Relaxed structures: Cd3Hg4ZnTe8

One point defect at a time was put into Cd3Hg4ZnTe8: Cd vacancy (site 3 of 3); Te vacancy (site 6 of 8). The perfect cell has 32 atoms. Its lattice was held, and the atoms relaxed.

Cd3Hg4ZnTe8 (Pm), relaxed in r2SCAN:
{"group": "Pm", "cell": {"a": 7.971, "b": 4.606, "c": 15.26, "beta": 100.03}, "sites": [["Cd", "1a", 0.9983, 0, 0.0025], ["Cd", "1b", 0.2505, 0.5, 0.2482], ["Cd", "1b", 0.7491, 0.5, 0.7496], ["Hg", "1a", 0.2493, 0, 0.7511], ["Hg", "1a", 0.5027, 0, 0.4978], ["Hg", "1b", 0.5041, 0.5, 0.0069], ["Hg", "1b", 0.9953, 0.5, 0.4954], ["Te", "1a", 0.0497, 0, 0.1911], ["Te", "1a", 0.3136, 0, 0.9408], ["Te", "1a", 0.5624, 0, 0.6862], ["Te", "1a", 0.8088, 0, 0.4266], ["Te", "1b", 0.0601, 0.5, 0.6845], ["Te", "1b", 0.3125, 0.5, 0.4362], ["Te", "1b", 0.5799, 0.5, 0.1962], ["Te", "1b", 0.8128, 0.5, 0.9375], ["Zn", "1a", 0.7509, 0, 0.2493]]}

Cd3Hg4ZnTe8 (Pm), relaxed in PBEsol:
{"group": "Pm", "cell": {"a": 7.893, "b": 4.564, "c": 15.12, "beta": 100.05}, "sites": [["Cd", "1a", 0.9988, 0, 0.0026], ["Cd", "1b", 0.2506, 0.5, 0.2482], ["Cd", "1b", 0.7496, 0.5, 0.7498], ["Hg", "1a", 0.2493, 0, 0.7512], ["Hg", "1a", 0.5026, 0, 0.4978], ["Hg", "1b", 0.5039, 0.5, 0.0067], ["Hg", "1b", 0.9949, 0.5, 0.4955], ["Te", "1a", 0.0501, 0, 0.1911], ["Te", "1a", 0.3137, 0, 0.9406], ["Te", "1a", 0.5626, 0, 0.6862], ["Te", "1a", 0.8086, 0, 0.4267], ["Te", "1b", 0.0603, 0.5, 0.6845], ["Te", "1b", 0.3123, 0.5, 0.4362], ["Te", "1b", 0.5795, 0.5, 0.1961], ["Te", "1b", 0.813, 0.5, 0.9377], ["Zn", "1a", 0.7503, 0, 0.2491]]}

Cd3Hg4ZnTe8 (Pm), relaxed in r2SCAN+D4:
{"group": "Pm", "cell": {"a": 7.936, "b": 4.586, "c": 15.195, "beta": 100.04}, "sites": [["Cd", "1a", 0.9983, 0, 0.0026], ["Cd", "1b", 0.2507, 0.5, 0.2481], ["Cd", "1b", 0.7491, 0.5, 0.7495], ["Hg", "1a", 0.2493, 0, 0.7512], ["Hg", "1a", 0.5028, 0, 0.4977], ["Hg", "1b", 0.5042, 0.5, 0.007], ["Hg", "1b", 0.9952, 0.5, 0.4955], ["Te", "1a", 0.0496, 0, 0.1911], ["Te", "1a", 0.3136, 0, 0.9408], ["Te", "1a", 0.5623, 0, 0.6862], ["Te", "1a", 0.8088, 0, 0.4265], ["Te", "1b", 0.0601, 0.5, 0.6845], ["Te", "1b", 0.3124, 0.5, 0.4361], ["Te", "1b", 0.5801, 0.5, 0.1963], ["Te", "1b", 0.8128, 0.5, 0.9375], ["Zn", "1a", 0.7508, 0, 0.2492]]}

A neutral Cd vacancy (site 3 of 3) in Cd3Hg4ZnTe8 (Pm), 32-atom cell, relaxed in r2SCAN:
31
Lattice="-7.9706 4.6062 0.0006 -7.9706 -4.6062 0.0006 5.3126 0 15.0262" pbc="T T T"
Hg -11.739 -2.303 0.058
Te -8.097 -0.01 2.848
Te -0.126 0.01 2.847
Te -3.879 -2.303 2.902
Te -3.881 2.303 2.929
Cd -6.63 -2.303 3.743
Cd -6.655 2.303 3.722
Zn -10.633 0.009 3.758
Zn -2.662 -0.009 3.757
Te -10.648 0.014 6.437
Te -2.677 -0.014 6.436
Te -6.637 -2.303 6.578
Te -6.653 2.303 6.587
Hg -1.37 2.303 7.515
Hg -1.351 -2.303 7.625
Hg -5.308 0.019 7.655
Hg 2.663 -0.019 7.655
Te -1.323 2.303 10.333
Te -1.561 -2.303 10.402
Te -5.195 -0.18 10.416
Te 2.776 0.18 10.415
Hg 0.09 -0.142 11.169
Hg -7.88 0.142 11.17
Cd -4.079 2.303 11.196
Te -3.974 -2.303 13.772
Te -7.983 -0.037 14.092
Te -0.012 0.037 14.091
Te -3.972 2.303 14.065
Cd -2.736 -4.501 15.011
Hg 1.309 -2.303 15.024
Cd -2.736 -0.105 15.011

A neutral Cd vacancy (site 3 of 3) in Cd3Hg4ZnTe8 (Pm), 32-atom cell, relaxed in PBEsol:
31
Lattice="-7.8933 4.5644 0.0021 -7.8933 -4.5644 0.0021 5.2582 0 14.8869" pbc="T T T"
Hg -11.637 -2.282 0.039
Hg -3.951 -2.282 0.008
Te -8.014 -0.009 2.815
Te -0.121 0.009 2.812
Te -3.843 -2.282 2.877
Te -3.843 2.282 2.888
Cd -6.569 -2.282 3.711
Zn -10.53 0.005 3.725
Zn -2.637 -0.005 3.723
Cd -6.586 2.282 3.698
Te -10.544 0.013 6.387
Te -2.651 -0.013 6.385
Te -6.569 -2.282 6.521
Te -6.588 2.282 6.539
Hg -1.353 2.282 7.447
Hg -1.342 -2.282 7.563
Hg -5.253 0.015 7.592
Hg 2.64 -0.015 7.59
Te -1.317 2.282 10.244
Te -1.573 -2.282 10.325
Te -5.135 -0.206 10.34
Te 2.758 0.206 10.337
Hg 0.08 -0.133 11.072
Hg -7.813 0.133 11.074
Cd -4.057 2.282 11.085
Te -3.942 -2.282 13.596
Te -3.929 2.282 13.93
Te -7.907 -0.032 13.962
Te -0.014 0.032 13.96
Cd -2.716 -4.449 14.863
Cd -2.716 -0.115 14.863

A neutral Cd vacancy (site 3 of 3) in Cd3Hg4ZnTe8 (Pm), 32-atom cell, relaxed in r2SCAN+D4:
31
Lattice="-7.9362 4.586 0.0009 -7.9362 -4.586 0.0009 5.289 0 14.9617" pbc="T T T"
Hg -11.684 -2.293 0.055
Te -8.063 -0.011 2.833
Te -0.126 0.011 2.832
Te -3.861 -2.293 2.89
Te -3.864 2.293 2.915
Cd -6.6 -2.293 3.727
Zn -10.588 0.009 3.74
Zn -2.652 -0.009 3.739
Cd -6.627 2.293 3.708
Te -10.602 0.014 6.409
Te -2.666 -0.014 6.408
Te -6.608 -2.293 6.552
Te -6.627 2.293 6.566
Hg -1.367 2.293 7.487
Hg -1.35 -2.293 7.602
Hg -5.284 0.018 7.63
Hg 2.652 -0.018 7.629
Te -1.319 2.293 10.294
Te -1.574 -2.293 10.371
Te -5.162 -0.198 10.383
Te 2.775 0.198 10.383
Hg 0.093 -0.147 11.114
Hg -7.843 0.147 11.115
Cd -4.07 2.293 11.142
Te -3.956 -2.293 13.689
Te -7.948 -0.04 14.03
Te -0.012 0.04 14.029
Te -3.956 2.293 14.003
Cd -2.725 -4.479 14.941
Cd -2.725 -0.107 14.941
Hg 1.299 -2.293 14.958

A neutral Te vacancy (site 6 of 8) in Cd3Hg4ZnTe8 (Pm), 32-atom cell, relaxed in r2SCAN:
31
Lattice="-7.9706 4.6062 0.0006 -7.9706 -4.6062 0.0006 5.3126 0 15.0262" pbc="T T T"
Hg -11.906 -2.303 0.082
Hg -3.983 -2.303 0.074
Cd -7.968 0.05 0.074
Cd -7.968 4.556 0.074
Te -0.033 -0.057 2.949
Te -8.004 0.057 2.95
Te -3.82 2.303 2.949
Te -3.756 -2.303 2.956
Cd -6.536 -2.303 3.303
Zn -10.562 -0.072 3.82
Zn -2.591 0.072 3.819
Cd -6.507 2.303 4.022
Te -2.698 -0.148 6.445
Te -10.668 0.148 6.446
Te -6.261 2.303 6.788
Hg -5.512 -3.703 7.349
Hg -5.512 -0.904 7.349
Hg -8.939 2.303 7.384
Hg -2.101 2.303 7.601
Te -5.344 -0.032 10.221
Te 2.626 0.032 10.22
Te -1.439 -2.303 10.258
Te -1.333 2.303 10.3
Hg 0.004 -0.096 11.235
Hg -7.967 0.096 11.235
Cd -4.033 2.303 11.169
Cd -4.098 -2.303 11.336
Te -3.997 2.303 14.044
Te -7.965 -0.015 14.123
Te 0.006 0.015 14.122
Te -3.923 -2.303 14.161

A neutral Te vacancy (site 6 of 8) in Cd3Hg4ZnTe8 (Pm), 32-atom cell, relaxed in PBEsol:
31
Lattice="-7.8933 4.5644 0.0021 -7.8933 -4.5644 0.0021 5.2582 0 14.8869" pbc="T T T"
Hg -11.791 -2.282 0.081
Hg -3.944 -2.282 0.082
Cd -7.891 0.047 0.073
Cd -7.891 4.517 0.073
Te -3.713 -2.282 2.93
Te -0.025 -0.066 2.919
Te -7.919 0.066 2.921
Te -3.787 2.282 2.919
Cd -6.474 -2.282 3.293
Zn -10.455 -0.069 3.779
Zn -2.562 0.069 3.777
Cd -6.439 2.282 4.001
Te -2.671 -0.159 6.388
Te -10.564 0.159 6.391
Te -6.172 2.282 6.749
Hg -5.433 -3.685 7.273
Hg -5.433 -0.879 7.273
Hg -8.846 2.282 7.335
Hg -2.097 2.282 7.534
Te -5.308 -0.033 10.111
Te 2.585 0.033 10.109
Te -1.427 -2.282 10.166
Te -1.343 2.282 10.216
Hg -0.013 -0.078 11.137
Hg -7.906 0.078 11.14
Cd -4.023 2.282 11.066
Cd -4.065 -2.282 11.219
Te -3.964 2.282 13.914
Te -3.889 -2.282 14.021
Te -7.89 -0.014 13.992
Te 0.003 0.014 13.99

A neutral Te vacancy (site 6 of 8) in Cd3Hg4ZnTe8 (Pm), 32-atom cell, relaxed in r2SCAN+D4:
31
Lattice="-7.9362 4.586 0.0009 -7.9362 -4.586 0.0009 5.289 0 14.9617" pbc="T T T"
Hg -11.847 -2.293 0.085
Hg -3.965 -2.293 0.083
Cd -7.931 0.052 0.079
Cd -7.931 4.534 0.079
Te -0.027 -0.053 2.946
Te -7.963 0.053 2.947
Te -3.799 2.293 2.94
Te -3.729 -2.293 2.951
Cd -6.494 -2.293 3.347
Zn -10.511 -0.07 3.811
Zn -2.575 0.07 3.81
Cd -6.476 2.293 4.003
Te -2.701 -0.149 6.426
Te -10.637 0.149 6.427
Te -6.234 2.293 6.765
Hg -5.536 -3.693 7.275
Hg -5.536 -0.893 7.275
Hg -8.911 2.293 7.355
Hg -2.086 2.293 7.576
Te -5.318 -0.033 10.15
Te 2.618 0.033 10.149
Te -1.434 -2.293 10.217
Te -1.314 2.293 10.262
Cd -4.013 2.293 11.108
Hg 0.017 -0.101 11.189
Hg -7.919 0.101 11.19
Cd -4.087 -2.293 11.282
Te -3.98 2.293 13.978
Te -3.901 -2.293 14.096
Te -7.927 -0.016 14.064
Te 0.009 0.016 14.063
